Zr3TaTi4Si8 (Pmm2)

This crystal was derived from Zr3NbTi4Si8 (Pmm2; itself made from TiSi by substitution) by replacing Nb by Ta.

How was it computed?
VASP relaxed the cell in PBE, with PBE PAW potentials (Si, Ti_sv, Zr_sv, Ta_pv), a 500 eV cutoff, Gaussian smearing of 0.1 eV. That geometry also served for r2SCAN (VASP). A copy was also relaxed with the machine-learned potential MACE-MPA-0.

Computing times, on virtual CPUs of a shared server
Method | k-points | One run
PBE (VASP) | 8×4×3 | 5.4 min on 2 CPUs
r2SCAN (VASP) | 8×4×3 | 3.8 min on 8 CPUs
MACE-MPA-0 | n/a | under 1 s on 1 CPU
One run is the wall time to compute the 16-atom cell from scratch, at fixed geometry with those k-points, plus any analysis of its bands, orbitals and charges, which differs between methods.

A machine-learned potential finds that this structure, once disturbed, distorts and gains at least 292 meV per atom. The density of states is a broadened average over interpolated bands, and can be 20% or more from the value at the Fermi level itself.

Where are the atoms?
The crystal is orthorhombic (Pmm2). Its primitive cell in POSCAR format:
Zr3TaTi4Si8
1.0
-3.7389 0 0
0 -7.6416 0
0 0 9.0072
Si Ti Zr Ta
8 4 3 1
Direct
0 0.735 0.2709
0 0.265 0.2709
0.5 0.2629 0.0211
0.5 0.7371 0.0211
0 0.7428 0.778
0 0.2572 0.778
0.5 0.2582 0.5297
0.5 0.7418 0.5297
0 0.5 0.0225
0.5 0.5 0.2768
0.5 0.5 0.7776
0.5 0 0.7756
0.5 0 0.2737
0 0 0.0163
0 0 0.5333
0 0.5 0.5309

What does the calculation predict?
Formation energy (eV/atom): PBE gives −0.479, MACE-MPA-0 gives −0.500
Volume per atom (Å³): PBE gives 16.08, MACE-MPA-0 gives 16.09
Density of states within 0.4 eV of E_F (states/eV per atom): PBE gives 0.57, r2SCAN gives 0.51

It has no band gap in PBE, and the states at the Fermi level are mainly Ti d and Zr d.

What is known of its stability?
At 0 K, MACE-MPA-0 finds it unstable, with imaginary vibration at the zone centre (down to 45i cm⁻¹).